Computed properties of VIrCuGa (F-43m)

The starting structure is a calculated one from the Alexandria database (agm001341195).

PBEsol: plane-wave DFT, gave the structure
PET-OMat-S: machine-learned potential, relaxed for itself
r2SCAN: meta-GGA DFT, relaxed for itself

Computing times, on virtual CPUs of a shared AMD EPYC server
Method | k-points | One run
PBEsol | 11×11×11 | 26 s on 1 CPU
r2SCAN | 11×11×11 | 19 s on 1 CPU
HSE06 | 10×10×10 | 42 s on 6 CPUs
PET-OMat-S | n/a | under 1 s on 1 CPU
One run is the wall time to compute the 4-atom cell from scratch, at fixed geometry with those k-points, plus any analysis of its bands, orbitals and charges, which differs between methods.

The Fermi velocity is from interpolated bands, which at times puts it 10 to 20% too low. The density of states is a broadened average over interpolated bands, and can be 20% or more from the value at the Fermi level itself.

Property | PBEsol | PET-OMat-S | r2SCAN
Formation energy (eV/atom) | −0.277 | −0.281 | −0.333
Volume per atom (Å³) | 13.17 | 13.68 | 13.32
Density of states at E_F (states/eV per atom) | 0.42 | n/a | n/a
Highest phonon at Γ (cm⁻¹) | 214 | 204 | 215
Mean Fermi velocity (10⁵ m/s) | 1.7 | n/a | n/a

It has no band gap in PBEsol.

At 0 K, PBEsol finds it unstable against strain.

The crystal is cubic (F-43m). Its primitive cell in extended XYZ format, in Å:
4
Lattice="0 2.975 2.975 2.975 0 2.975 2.975 2.975 0" pbc="T T T"
V 0 0 0
Cu 1.488 1.488 1.488
Ga 2.975 2.975 2.975
Ir 4.463 4.463 4.463